Ag2CdSiS4 (Pmn21)

The starting structure is a calculated one from the Materials Cloud three-dimensional crystals database, as copied in the data set Massive Atomic Diversity.

How was it computed?
VASP relaxed the cell in r2SCAN, with PBE PAW potentials (Si, S, Ag, Cd), a 450 eV cutoff, Gaussian smearing of 0.02 eV. That geometry also served for the hybrid HSE06 (VASP).

Computing times, on virtual CPUs of a shared AMD EPYC server
Method | k-points | One run
r2SCAN (VASP) | 4×4×4 | not given
r2SCAN (GPAW) | 4×4×4 | 24 min on 8 CPUs
TASK (VASP) | 4×4×4 | not given
LAK (VASP) | 4×4×4 | not given
PBE0 (VASP) | 2×2×2 | not given
HSE06 (VASP) | 2×2×2 | not given
One run is the wall time to compute the 16-atom cell from scratch, at fixed geometry with those k-points, plus any analysis of its bands, orbitals and charges, which differs between methods.

The formation energy's elemental references include the S8 molecule.

Where are the atoms?
The crystal is orthorhombic (Pmn21). Its primitive cell in extended XYZ format, in Å:
16
Lattice="7.6468 0 0 0 7.0344 0 0 0 6.6065" pbc="T T T"
Si 0 2.271 0.114
Si 3.823 4.763 3.418
S 0 4.257 0.874
S 3.823 2.777 4.178
S 0 2.232 4.594
S 3.823 4.803 1.291
S 1.728 1.206 0.798
S 2.095 5.828 4.102
S 5.918 1.206 0.798
S 5.552 5.828 4.102
Ag 1.831 5.812 6.606
Ag 1.992 1.222 3.303
Ag 5.816 5.812 6.606
Ag 5.655 1.222 3.303
Cd 0 4.478 3.432
Cd 3.823 2.556 0.129

What does the calculation predict?
Property | Method and value
Band gap (eV) | r2SCAN gives 1.51, HSE06 gives 2.24
Formation energy (eV/atom) | r2SCAN gives −0.580
Volume per atom (Å³) | r2SCAN gives 22.21
Harmonic-mean electron mass (m_e) | r2SCAN gives 0.218

In r2SCAN the gap is direct; the valence edge is mainly S p and Ag d. PBE0 typically makes a semiconductor's gap 0.5 eV too wide. The hybrid PBE0 in the program VASP disagrees on the band gap, giving 2.93 eV.

What has been measured?
The measured band gap is 2.56 eV (Han et al., 2024; one of 2 reports), while HSE06 gives 2.24 eV.

What is known of its stability?
At 0 K, the machine-learned potential PET-OMAD-S finds no imaginary vibration in a supercell of 64 atoms.